Relaxed structures: HgZnSeTe

In HgZnSeTe, every Zn atom was replaced by Be, Mn or Sn. Each began in the structure of HgZnSeTe, and the atoms and the lattice relaxed within its symmetry.

HgZnSeTe (P3m1), relaxed in PBEsol (our DFT code):
{"group": "P3m1", "cell": {"a": 4.285, "c": 21.313}, "sites": [["Hg", "1b", "1/3", "2/3", 0.3413], ["Hg", "1b", "1/3", "2/3", 0.6761], ["Hg", "1c", "2/3", "1/3", 0.1531], ["Se", "1b", "1/3", "2/3", 0.1083], ["Se", "1b", "1/3", "2/3", 0.4645], ["Se", "1c", "2/3", "1/3", 0.9622], ["Te", "1b", "1/3", "2/3", 0.8056], ["Te", "1c", "2/3", "1/3", 0.2838], ["Te", "1c", "2/3", "1/3", 0.6185], ["Zn", "1b", "1/3", "2/3", 0.9938], ["Zn", "1c", "2/3", "1/3", 0.4951], ["Zn", "1c", "2/3", "1/3", 0.8475]]}

HgMnSeTe (P3m1), spin-polarized, not the ground state, relaxed in PBEsol (our DFT code):
{"group": "P3m1", "cell": {"a": 4.38, "c": 21.138}, "sites": [["Hg", "1b", "1/3", "2/3", 0.3403], ["Hg", "1b", "1/3", "2/3", 0.6722], ["Hg", "1c", "2/3", "1/3", 0.1539], ["Mn", "1b", "1/3", "2/3", 0.9935], ["Mn", "1c", "2/3", "1/3", 0.4897], ["Mn", "1c", "2/3", "1/3", 0.848], ["Se", "1b", "1/3", "2/3", 0.1117], ["Se", "1b", "1/3", "2/3", 0.4658], ["Se", "1c", "2/3", "1/3", 0.966], ["Te", "1b", "1/3", "2/3", 0.8045], ["Te", "1c", "2/3", "1/3", 0.287], ["Te", "1c", "2/3", "1/3", 0.6175]]}

HgMnSeTe (P3m1), spin-polarized, not the ground state, relaxed in r2SCAN (VASP):
{"group": "P3m1", "cell": {"a": 4.434, "c": 21.543}, "sites": [["Hg", "1b", "1/3", "2/3", 0.3387], ["Hg", "1b", "1/3", "2/3", 0.6719], ["Hg", "1c", "2/3", "1/3", 0.1548], ["Mn", "1b", "1/3", "2/3", 0.9952], ["Mn", "1c", "2/3", "1/3", 0.4909], ["Mn", "1c", "2/3", "1/3", 0.8475], ["Se", "1b", "1/3", "2/3", 0.1136], ["Se", "1b", "1/3", "2/3", 0.4634], ["Se", "1c", "2/3", "1/3", 0.9655], ["Te", "1b", "1/3", "2/3", 0.803], ["Te", "1c", "2/3", "1/3", 0.2867], ["Te", "1c", "2/3", "1/3", 0.6189]]}

HgSnSeTe (P3m1), unstable to distortion according to a learned potential, relaxed in PBEsol (our DFT code):
{"group": "P3m1", "cell": {"a": 4.974, "c": 18.298}, "sites": [["Hg", "1b", "1/3", "2/3", 0.314], ["Hg", "1b", "1/3", "2/3", 0.6307], ["Hg", "1c", "2/3", "1/3", 0.1438], ["Se", "1b", "1/3", "2/3", 0.1454], ["Se", "1b", "1/3", "2/3", 0.4742], ["Se", "1c", "2/3", "1/3", 0.9829], ["Sn", "1b", "1/3", "2/3", 0.9929], ["Sn", "1c", "2/3", "1/3", 0.4769], ["Sn", "1c", "2/3", "1/3", 0.8235], ["Te", "1b", "1/3", "2/3", 0.8131], ["Te", "1c", "2/3", "1/3", 0.3059], ["Te", "1c", "2/3", "1/3", 0.6468]]}

HgSnSeTe (P3m1), unstable to distortion according to a learned potential, relaxed in r2SCAN (VASP):
{"group": "P3m1", "cell": {"a": 4.969, "c": 19.537}, "sites": [["Hg", "1b", "1/3", "2/3", 0.3331], ["Hg", "1b", "1/3", "2/3", 0.6517], ["Hg", "1c", "2/3", "1/3", 0.1517], ["Se", "1b", "1/3", "2/3", 0.1288], ["Se", "1b", "1/3", "2/3", 0.4761], ["Se", "1c", "2/3", "1/3", 0.9724], ["Sn", "1b", "1/3", "2/3", 0.9896], ["Sn", "1c", "2/3", "1/3", 0.4753], ["Sn", "1c", "2/3", "1/3", 0.8326], ["Te", "1b", "1/3", "2/3", 0.8075], ["Te", "1c", "2/3", "1/3", 0.3009], ["Te", "1c", "2/3", "1/3", 0.6302]]}

HgSnSeTe (P3m1), held on the lattice of HgZnSeTe, relaxed in PBEsol (our DFT code):
{"group": "P3m1", "cell": {"a": 4.283, "c": 21.333}, "sites": [["Hg", "1b", "1/3", "2/3", 0.3342], ["Hg", "1b", "1/3", "2/3", 0.6622], ["Hg", "1c", "2/3", "1/3", 0.1602], ["Se", "1b", "1/3", "2/3", 0.1227], ["Se", "1b", "1/3", "2/3", 0.457], ["Se", "1c", "2/3", "1/3", 0.0186], ["Sn", "1b", "1/3", "2/3", 0.9655], ["Sn", "1c", "2/3", "1/3", 0.4802], ["Sn", "1c", "2/3", "1/3", 0.864], ["Te", "1b", "1/3", "2/3", 0.7865], ["Te", "1c", "2/3", "1/3", 0.2896], ["Te", "1c", "2/3", "1/3", 0.6093]]}

HgSnSeTe (P3m1), held on the lattice of HgZnSeTe, relaxed in r2SCAN (VASP):
{"group": "P3m1", "cell": {"a": 4.319, "c": 21.541}, "sites": [["Hg", "1b", "1/3", "2/3", 0.3362], ["Hg", "1b", "1/3", "2/3", 0.6594], ["Hg", "1c", "2/3", "1/3", 0.1622], ["Se", "1b", "1/3", "2/3", 0.127], ["Se", "1b", "1/3", "2/3", 0.4607], ["Se", "1c", "2/3", "1/3", 0.0178], ["Sn", "1b", "1/3", "2/3", 0.9657], ["Sn", "1c", "2/3", "1/3", 0.4776], ["Sn", "1c", "2/3", "1/3", 0.8603], ["Te", "1b", "1/3", "2/3", 0.7836], ["Te", "1c", "2/3", "1/3", 0.2928], ["Te", "1c", "2/3", "1/3", 0.6068]]}
